Trigonal PdNiBi2 from first principles

The starting structure is that of PdPtBi2 (P-3m1), with Pt replaced by Ni.

Structure relaxed by PBE in the program GPAW. Relaxed separately: the machine-learned potential PET-OMat-S.

Computing times, on virtual CPUs of a shared server
Method | k-points | One run
PBE (GPAW) | 11×11×7 | 2.5 min on 2 CPUs
PET-OMat-S | n/a | under 1 s on 1 CPU
One run is the wall time to compute the 4-atom cell from scratch, at fixed geometry with those k-points, plus any analysis of its bands, orbitals and charges, which differs between methods.

The density of states is a broadened average over interpolated bands, and can be 20% or more from the value at the Fermi level itself. The properties listed below are for a state with no moment on Ni. The Fermi velocity is from interpolated bands, which at times puts it 10 to 20% too low.

data_PdNiBi2
_symmetry_space_group_name_H-M 'P-3m1'
_symmetry_Int_Tables_number 164
_cell_length_a 4.24
_cell_length_b 4.24
_cell_length_c 5.527
_cell_angle_alpha 90
_cell_angle_beta 90
_cell_angle_gamma 120
loop_
_atom_site_label
_atom_site_fract_x
_atom_site_fract_y
_atom_site_fract_z
Ni1 0 0 0
Pd1 0 0 0.5
Bi1 0.3333 0.6667 0.2306

Property | PBE | PET-OMat-S
Formation energy (eV/atom) | −0.164 | −0.152
Volume per atom (Å³) | 21.51 | 21.44
Bulk modulus (GPa) | 91 | 88
Density of states at E_F (states/eV per atom) | 0.60 | n/a
Shear modulus (GPa) | 29 | 31
Debye temperature from elasticity (K) | 195 | 201
Highest phonon at Γ (cm⁻¹) | 185 | 198
Mean Fermi velocity (10⁵ m/s) | 6.4 | n/a

It has no band gap in PBE, and the states at the Fermi level are mainly Ni d and Pd d.

At 0 K, PBE finds no imaginary vibration at the zone centre.